W2MoGeSi5 (Fmm2)

The starting structure is that of WSi2 (I4/mmm), with 1/6 of the Si replaced by Ge and 1/3 of the W replaced by Mo in one ordered arrangement.

Method
The geometry is from LDA (VASP, 500 eV cutoff) under symmetry constraints. Values from the machine-learned potential PET-MAD-S 1.6 follow a separate relaxation.

Computing times, on virtual CPUs of a shared server
Method | k-points | One run
LDA (VASP) | 9×9×9 | 4.8 min on 2 CPUs
PET-MAD-S 1.6 | n/a | under 1 s on 1 CPU
One run is the wall time to compute the 9-atom cell from scratch, at fixed geometry with those k-points, plus any analysis of its bands, orbitals and charges, which differs between methods.

The density of states is a broadened average over interpolated bands, and can be 20% or more from the value at the Fermi level itself. The orbitals' densities at the program's own Fermi level add up to more than the LDA density of states. Two such values in three are over 10% too low, and some by half.

Structure
The crystal is orthorhombic (Fmm2). Its primitive cell in POSCAR format:
W2MoGeSi5
1.0
-2.2663 0 -3.9227
2.2663 0 -3.9227
-2.2663 -6.8068 0
Si Ge Mo W
5 1 1 2
Direct
0.3364 0.6687 0.3322
0.6627 0.9995 0.3368
0.3308 0.3308 0
0.6687 0.3364 0.6678
0.9995 0.6627 0.6632
0.9995 0.9995 0
0.6658 0.6658 0
0.001 0.3357 0.3346
0.3357 0.001 0.6654

Properties
Method | Formation energy (eV/atom) | Volume per atom (Å³) | Bulk modulus (GPa) | Density of states at E_F (states/eV per atom)
LDA | −0.411 | 13.45 | n/a | 0.09
PET-MAD-S 1.6 | −0.280 | 13.58 | 192 | n/a

It has no band gap in LDA, and the states at the Fermi level are mainly W d and Mo d.

Stability
At 0 K, PET-MAD-S 1.6 finds no imaginary vibration in a supercell of 72 atoms.